Relaxed structures: MgZnO2

The amount of Au in strained MgZnO2 was varied, by putting it in place of one Zn atom in cells of 64, 32 and 16 atoms. In each cell the atoms and the lattice normal to the strained plane relaxed.

Au substituting for Zn in MgZnO2 (R-3m), under -1.5% of biaxial strain in the (0001) plane ({111} on the underlying cubic axes), 6.25% Au, spin-polarized, relaxed in PBEsol:
{"group": "R-3m", "cell": {"a": 11.848, "c": 14.868}, "sites": [["Au", "3a", 0, 0, 0], ["Mg", "3b", 0, 0, 0.5], ["Mg", "9d", 0, 0.5, 0.5], ["Mg", "18g", 0, 0.25, 0.5], ["Mg", "18h", 0.0837, 0.1674, 0.1682], ["O", "6c", 0, 0, 0.2483], ["O", "18h", 0.0012, 0.5006, 0.7519], ["O", "18h", 0.0832, 0.1664, 0.4194], ["O", "18h", 0.0876, 0.1753, 0.9082], ["O", "36i", 0.001, 0.2508, 0.2486], ["Zn", "9e", 0, 0.5, 0], ["Zn", "18f", 0, 0.2515, 0], ["Zn", "18h", 0.0833, 0.1666, 0.6664]]}

Au substituting for Zn in MgZnO2 (R-3m), under -1.5% of biaxial strain in the (0001) plane ({111} on the underlying cubic axes), 12.5% Au, spin-polarized, relaxed in PBEsol:
{"group": "C2/m", "cell": {"a": 10.263, "b": 5.924, "c": 10.759, "beta": 111.33}, "sites": [["Au", "2c", 0, 0, 0.5], ["Mg", "4i", 0.2416, 0.5, 0.7598], ["Mg", "4i", 0.242, 0, 0.7537], ["Mg", "8j", 0.0113, 0.2479, 0.2473], ["O", "4i", 0.1177, 0.5, 0.8734], ["O", "4i", 0.1189, 0, 0.8729], ["O", "4i", 0.138, 0.5, 0.3721], ["O", "4i", 0.148, 0, 0.3575], ["O", "8j", 0.1145, 0.2583, 0.6388], ["O", "8j", 0.1306, 0.2522, 0.125], ["Zn", "2a", 0, 0, 0], ["Zn", "2b", 0, 0.5, 0], ["Zn", "2d", 0, 0.5, 0.5], ["Zn", "4e", 0.25, 0.25, 0], ["Zn", "4f", 0.25, 0.25, 0.5]]}

Au substituting for Zn in MgZnO2 (R-3m), under -1.5% of biaxial strain in the (0001) plane ({111} on the underlying cubic axes), 25% Au, spin-polarized, relaxed in PBEsol:
16
Lattice="2.9619 -5.1302 0 2.9619 5.1302 0.2708 0.239 3.5581 5.2354" pbc="T T T"
Zn 2.959 -0.003 0.141
Zn 1.478 2.562 0.141
Zn 4.44 2.562 0.276
Au 2.959 5.128 0.276
O 3.111 -1.625 1.406
O 1.736 1.001 1.54
O 4.581 0.981 1.639
O 3.141 3.475 1.639
Mg 3.079 1.776 2.758
Mg 1.598 4.341 2.758
Mg 4.56 4.341 2.894
Mg 3.079 6.907 2.894
O 3.016 0.078 3.878
O 1.577 2.571 3.878
O 4.422 2.552 3.977
O 3.046 5.178 4.111
